Relaxed structures: TaZn2

The amount of Ga in TaZn2 was varied, by putting it in place of one Zn atom (6-fold site) in cells of 36 and 12 atoms. In each cell the atoms and the lattice relaxed.

TaZn2 (P63/mmc), relaxed in r2SCAN+SOC:
{"group": "P6_3/mmc", "cell": {"a": 5.006, "c": 8.039}, "sites": [["Ta", "4f", "1/3", "2/3", 0.0677], ["Zn", "2a", 0, 0, 0], ["Zn", "6h", 0.1724, 0.3448, 0.75]]}

Ga substituting for Zn (6-fold site) in TaZn2 (P63/mmc), 4.17% Ga, relaxed in r2SCAN:
{"group": "P-31m", "cell": {"a": 8.666, "c": 8.061}, "sites": [["Ga", "1a", 0, 0, 0], ["Ta", "6k", 0, 0.3325, 0.9322], ["Ta", "6k", 0, 0.334, 0.5682], ["Zn", "1b", 0, 0, 0.5], ["Zn", "2c", "1/3", "2/3", 0], ["Zn", "2d", "1/3", "2/3", 0.5], ["Zn", "6k", 0, 0.1734, 0.2537], ["Zn", "12l", 0.161, 0.4948, 0.2497]]}

Ga substituting for Zn (6-fold site) in TaZn2 (P63/mmc), 4.17% Ga, relaxed in PBEsol:
{"group": "P-31m", "cell": {"a": 8.626, "c": 8.018}, "sites": [["Ga", "1a", 0, 0, 0], ["Ta", "6k", 0, 0.3327, 0.068], ["Ta", "6k", 0, 0.334, 0.4316], ["Zn", "1b", 0, 0, 0.5], ["Zn", "2c", "1/3", "2/3", 0], ["Zn", "2d", "1/3", "2/3", 0.5], ["Zn", "6k", 0, 0.1735, 0.7463], ["Zn", "12l", 0.161, 0.4948, 0.7504]]}

Ga substituting for Zn (6-fold site) in TaZn2 (P63/mmc), 4.17% Ga, relaxed in r2SCAN+SOC:
{"group": "P-31m", "cell": {"a": 8.663, "c": 8.06}, "sites": [["Ga", "1a", 0, 0, 0], ["Ta", "6k", 0, 0.3325, 0.0677], ["Ta", "6k", 0, 0.334, 0.4319], ["Zn", "1b", 0, 0, 0.5], ["Zn", "2c", "1/3", "2/3", 0], ["Zn", "2d", "1/3", "2/3", 0.5], ["Zn", "6k", 0, 0.1734, 0.7463], ["Zn", "12l", 0.161, 0.4948, 0.7504]]}

Ga substituting for Zn (6-fold site) in TaZn2 (P63/mmc), 4.17% Ga, relaxed in HSE06:
{"group": "P-31m", "cell": {"a": 8.724, "c": 8.11}, "sites": [["Ga", "1a", 0, 0, 0], ["Ta", "6k", 0, 0.332, 0.0682], ["Ta", "6k", 0, 0.334, 0.4314], ["Zn", "1b", 0, 0, 0.5], ["Zn", "2c", "1/3", "2/3", 0], ["Zn", "2d", "1/3", "2/3", 0.5], ["Zn", "6k", 0, 0.1736, 0.7463], ["Zn", "12l", 0.1606, 0.4945, 0.7504]]}

Ga substituting for Zn (6-fold site) in TaZn2 (P63/mmc), 4.17% Ga, relaxed in HSE12:
{"group": "P-31m", "cell": {"a": 8.719, "c": 8.108}, "sites": [["Ga", "1a", 0, 0, 0], ["Ta", "6k", 0, 0.3319, 0.0681], ["Ta", "6k", 0, 0.334, 0.4315], ["Zn", "1b", 0, 0, 0.5], ["Zn", "2c", "1/3", "2/3", 0], ["Zn", "2d", "1/3", "2/3", 0.5], ["Zn", "6k", 0, 0.1736, 0.7464], ["Zn", "12l", 0.1606, 0.4944, 0.7504]]}

Ga substituting for Zn (6-fold site) in TaZn2 (P63/mmc), 12.5% Ga, relaxed in r2SCAN:
{"group": "P-3m1", "cell": {"a": 4.997, "c": 8.103}, "sites": [["Ga", "1a", 0, 0, 0], ["Ta", "2d", "1/3", "2/3", 0.0671], ["Ta", "2d", "1/3", "2/3", 0.4317], ["Zn", "1b", 0, 0, 0.5], ["Zn", "6i", 0.1727, 0.3454, 0.747]]}

Ga substituting for Zn (6-fold site) in TaZn2 (P63/mmc), 12.5% Ga, relaxed in PBEsol:
{"group": "P-3m1", "cell": {"a": 4.974, "c": 8.061}, "sites": [["Ga", "1a", 0, 0, 0], ["Ta", "2d", "1/3", "2/3", 0.0673], ["Ta", "2d", "1/3", "2/3", 0.4316], ["Zn", "1b", 0, 0, 0.5], ["Zn", "6i", 0.1727, 0.3455, 0.7469]]}

Ga substituting for Zn (6-fold site) in TaZn2 (P63/mmc), 12.5% Ga, relaxed in r2SCAN+SOC:
{"group": "P-3m1", "cell": {"a": 4.995, "c": 8.104}, "sites": [["Ga", "1a", 0, 0, 0], ["Ta", "2d", "1/3", "2/3", 0.067], ["Ta", "2d", "1/3", "2/3", 0.4319], ["Zn", "1b", 0, 0, 0.5], ["Zn", "6i", 0.1727, 0.3454, 0.747]]}

Ga substituting for Zn (6-fold site) in TaZn2 (P63/mmc), 12.5% Ga, relaxed in HSE06:
{"group": "P-3m1", "cell": {"a": 5.027, "c": 8.152}, "sites": [["Ga", "1a", 0, 0, 0], ["Ta", "2d", "1/3", "2/3", 0.0674], ["Ta", "2d", "1/3", "2/3", 0.4314], ["Zn", "1b", 0, 0, 0.5], ["Zn", "6i", 0.1729, 0.3458, 0.747]]}

Ga substituting for Zn (6-fold site) in TaZn2 (P63/mmc), 12.5% Ga, relaxed in HSE12:
{"group": "P-3m1", "cell": {"a": 5.024, "c": 8.15}, "sites": [["Ga", "1a", 0, 0, 0], ["Ta", "2d", "1/3", "2/3", 0.0674], ["Ta", "2d", "1/3", "2/3", 0.4313], ["Zn", "1b", 0, 0, 0.5], ["Zn", "6i", 0.1729, 0.3458, 0.7471]]}
